Relaxed structures: PtCuSn2

Films of PtCuSn2 with (10-10) faces were cut to different thicknesses. Each has the bulk's composition, and bare surfaces. The in-plane lattice was held at the bulk's, and all atoms relaxed.

PtCuSn2 (P-3m1), relaxed in LDA (VASP):
{"group": "P-3m1", "cell": {"a": 4.094, "c": 5.176}, "sites": [["Cu", "1b", 0, 0, 0.5], ["Pt", "1a", 0, 0, 0], ["Sn", "2d", "1/3", "2/3", 0.2541]]}

The (10-10) surface of PtCuSn2 (P-3m1), 3.5 Å film, relaxed in LDA (VASP):
4
Lattice="4.0936 0 0 0 5.1759 0 0 0 15.3585" pbc="T T F"
Sn 0 1.334 6.743
Pt 2.047 0 7.679
Cu 2.047 2.588 7.679
Sn 0 3.842 8.616

The (10-10) surface of PtCuSn2 (P-3m1), 7.1 Å film, relaxed in LDA (VASP):
8
Lattice="4.0936 0 0 0 5.1759 0 0 0 18.8963" pbc="T T F"
Sn 0 1.398 6.673
Cu 2.047 2.677 7.701
Pt 2.047 0.099 7.765
Sn 0 3.863 8.756
Sn 2.047 1.313 10.14
Pt 0 5.077 11.131
Cu 0 2.499 11.196
Sn 2.047 3.778 12.223

The (10-10) surface of PtCuSn2 (P-3m1), 10.6 Å film, relaxed in LDA (VASP):
12
Lattice="4.0936 0 0 0 5.1759 0 0 0 22.4341" pbc="T T F"
Sn 0 1.32 6.608
Pt 2.047 0.026 7.726
Cu 2.047 2.63 7.696
Sn 0 3.839 8.816
Sn 2.047 1.317 10.039
Pt 0 0 11.217
Cu 0 2.588 11.217
Sn 2.047 3.859 12.395
Sn 0 1.337 13.618
Cu 2.047 2.546 14.738
Pt 2.047 5.15 14.708
Sn 0 3.856 15.826

The (10-10) surface of PtCuSn2 (P-3m1), 14.2 Å film, relaxed in LDA (VASP):
16
Lattice="4.0936 0 0 0 5.1759 0 0 0 25.9718" pbc="T T F"
Sn 0 1.361 6.599
Pt 2.047 0.071 7.727
Cu 2.047 2.659 7.688
Sn 0 3.861 8.778
Sn 2.047 1.329 10.053
Cu 0 2.6 11.208
Pt 0 5.149 11.186
Sn 2.047 3.871 12.434
Sn 0 1.305 13.538
Pt 2.047 0.026 14.786
Cu 2.047 2.576 14.764
Sn 0 3.847 15.919
Sn 2.047 1.314 17.194
Pt 0 5.104 18.245
Cu 0 2.517 18.284
Sn 2.047 3.815 19.373
